Relaxed structures: HfZrAu2

One point defect at a time was put into HfZrAu2: Hf-on-Zr antisite; Au vacancy (next to 8 Au, 4 Hf and 2 Zr); O interstitial. The perfect cell has 32 atoms. Its lattice was held, and the atoms relaxed.

A neutral Hf-on-Zr antisite in HfZrAu2 (P4mm), 32-atom cell, relaxed in r2SCAN:
{"group": "I4mm", "cell": {"a": 9.95, "c": 12.671}, "sites": [["Au", "2a", 0, 0, 0.3893], ["Au", "2a", 0, 0, 0.8892], ["Au", "4b", 0, 0.5, 0.3895], ["Au", "8c", 0.25, 0.25, 0.8897], ["Au", "8d", 0, 0.2487, 0.2617], ["Au", "8d", 0, 0.2502, 0.762], ["Hf", "2a", 0, 0, 0.1494], ["Hf", "8d", 0, 0.2493, 0.9992], ["Hf", "8d", 0, 0.25, 0.4989], ["Zr", "2a", 0, 0, 0.6492], ["Zr", "4b", 0, 0.5, 0.1492], ["Zr", "8c", 0.2495, 0.2495, 0.1492]]}

A neutral Hf-on-Zr antisite in HfZrAu2 (P4mm), 32-atom cell, relaxed in PBEsol:
{"group": "I4mm", "cell": {"a": 9.857, "c": 12.571}, "sites": [["Au", "2a", 0, 0, 0.3888], ["Au", "2a", 0, 0, 0.8885], ["Au", "4b", 0, 0.5, 0.3889], ["Au", "8c", 0.25, 0.25, 0.889], ["Au", "8d", 0, 0.249, 0.2621], ["Au", "8d", 0, 0.2501, 0.7622], ["Hf", "2a", 0, 0, 0.1492], ["Hf", "8d", 0, 0.2494, 0.9997], ["Hf", "8d", 0, 0.25, 0.4995], ["Zr", "2a", 0, 0, 0.649], ["Zr", "4b", 0, 0.5, 0.1489], ["Zr", "8c", 0.2495, 0.2495, 0.149]]}

A neutral Au vacancy (next to 8 Au, 4 Hf and 2 Zr) in HfZrAu2 (P4mm), 32-atom cell, relaxed in r2SCAN:
{"group": "I4mm", "cell": {"a": 9.95, "c": 12.671}, "sites": [["Au", "2a", 0, 0, 0.8899], ["Au", "4b", 0, 0.5, 0.3904], ["Au", "8c", 0.2469, 0.2469, 0.3887], ["Au", "8d", 0, 0.2481, 0.2624], ["Au", "8d", 0, 0.2513, 0.7631], ["Hf", "8d", 0, 0.2456, 0.4974], ["Hf", "8d", 0, 0.2492, 0.9989], ["Zr", "2a", 0, 0, 0.1511], ["Zr", "2a", 0, 0, 0.6527], ["Zr", "4b", 0, 0.5, 0.1478], ["Zr", "8c", 0.2498, 0.2498, 0.649]]}

A neutral Au vacancy (next to 8 Au, 4 Hf and 2 Zr) in HfZrAu2 (P4mm), 32-atom cell, relaxed in PBEsol:
{"group": "I4mm", "cell": {"a": 9.857, "c": 12.571}, "sites": [["Au", "2a", 0, 0, 0.8895], ["Au", "4b", 0, 0.5, 0.3898], ["Au", "8c", 0.2475, 0.2475, 0.3881], ["Au", "8d", 0, 0.2483, 0.2625], ["Au", "8d", 0, 0.2512, 0.7634], ["Hf", "8d", 0, 0.2448, 0.4976], ["Hf", "8d", 0, 0.2494, 0.9996], ["Zr", "2a", 0, 0, 0.1512], ["Zr", "2a", 0, 0, 0.6526], ["Zr", "4b", 0, 0.5, 0.1475], ["Zr", "8c", 0.2496, 0.2496, 0.6488]]}

A neutral O interstitial in HfZrAu2 (P4mm), 32-atom cell, relaxed in r2SCAN:
{"group": "Fmm2", "cell": {"a": 14.071, "b": 14.071, "c": 12.671}, "sites": [["Au", "8c", 0, 0.1249, 0.2649], ["Au", "8c", 0, 0.1293, 0.7593], ["Au", "8d", 0.1249, 0, 0.6372], ["Au", "8d", 0.1282, 0, 0.142], ["Au", "16e", 0.1274, 0.2491, 0.6371], ["Au", "16e", 0.2488, 0.1272, 0.2646], ["Hf", "8d", 0.1246, 0, 0.3743], ["Hf", "8d", 0.1283, 0, 0.8696], ["Hf", "16e", 0.1243, 0.2499, 0.8748], ["O", "4a", 0, 0, 0.9471], ["Zr", "8c", 0, 0.1244, 0.5239], ["Zr", "8c", 0, 0.1283, 0.0286], ["Zr", "16e", 0.2498, 0.1242, 0.0234]]}

A neutral O interstitial in HfZrAu2 (P4mm), 32-atom cell, relaxed in PBEsol:
{"group": "Fmm2", "cell": {"a": 13.94, "b": 13.94, "c": 12.571}, "sites": [["Au", "8c", 0, 0.1253, 0.2645], ["Au", "8c", 0, 0.1289, 0.7587], ["Au", "8d", 0.1252, 0, 0.6371], ["Au", "8d", 0.128, 0, 0.1423], ["Au", "16e", 0.1274, 0.2487, 0.6373], ["Au", "16e", 0.2485, 0.1274, 0.2639], ["Hf", "8d", 0.1246, 0, 0.3748], ["Hf", "8d", 0.1287, 0, 0.8696], ["Hf", "16e", 0.1243, 0.2496, 0.8754], ["O", "4a", 0, 0, 0.9475], ["Zr", "8c", 0, 0.1244, 0.5237], ["Zr", "8c", 0, 0.1285, 0.0289], ["Zr", "16e", 0.2496, 0.1242, 0.0232]]}
